Monoclinic Y4P4TeSe3 from first principles

This crystal was built from YPSe (P21/m) by replacing 25% of the Se by Te in an ordered pattern.

Structure relaxed by PBEsol in the program GPAW. Relaxed separately: the machine-learned potential PET-MAD-S 1.6 and r2SCAN (VASP).

Computing times, on virtual CPUs of a shared Intel Xeon server
Method | k-points | One run
PBEsol (GPAW) | 6×6×4 | 3.3 min on 4 CPUs
r2SCAN (VASP) | 6×6×4 | not given
MGGAC (VASP) | 6×6×4 | not given
HSE06 (VASP) | 4×4×2 | not given
PET-MAD-S 1.6 | n/a | under 1 s on 1 CPU
One run is the wall time to compute the 12-atom cell from scratch, at fixed geometry with those k-points, plus any analysis of its bands, orbitals and charges, which differs between methods.

The formation energy's elemental references include orthorhombic P.

data_Y4P4TeSe3
_symmetry_space_group_name_H-M 'Cm'
_symmetry_Int_Tables_number 8
_cell_length_a 7.713
_cell_length_b 7.535
_cell_length_c 9.423
_cell_angle_alpha 90
_cell_angle_beta 112.37
_cell_angle_gamma 90
loop_
_atom_site_label
_atom_site_fract_x
_atom_site_fract_y
_atom_site_fract_z
P1 0.9668 0 0.9931
P2 0.4617 0 0.9913
P3 0.2838 0.2491 0.0049
Te1 0.4484 0 0.3894
Se1 0.939 0 0.3697
Se2 0.311 0.2501 0.6287
Y1 0.6116 0 0.7438
Y2 0.1068 0 0.7308
Y3 0.1381 0.2502 0.2574

At 0 K, PET-MAD-S 1.6 finds no imaginary vibration in a supercell of 48 atoms. Its PBEsol energy of mixing from YPSe and YPTe in the P21/m structure is +25 meV/atom.

Property | Method and value
Formation energy (eV/atom) | PBEsol gives −1.405, PET-MAD-S 1.6 gives −1.546, r2SCAN gives −1.521
Volume per atom (Å³) | PBEsol gives 21.10, PET-MAD-S 1.6 gives 22.28, r2SCAN gives 22.24
Bulk modulus (GPa) | PET-MAD-S 1.6 gives 74

It has no band gap in PBEsol.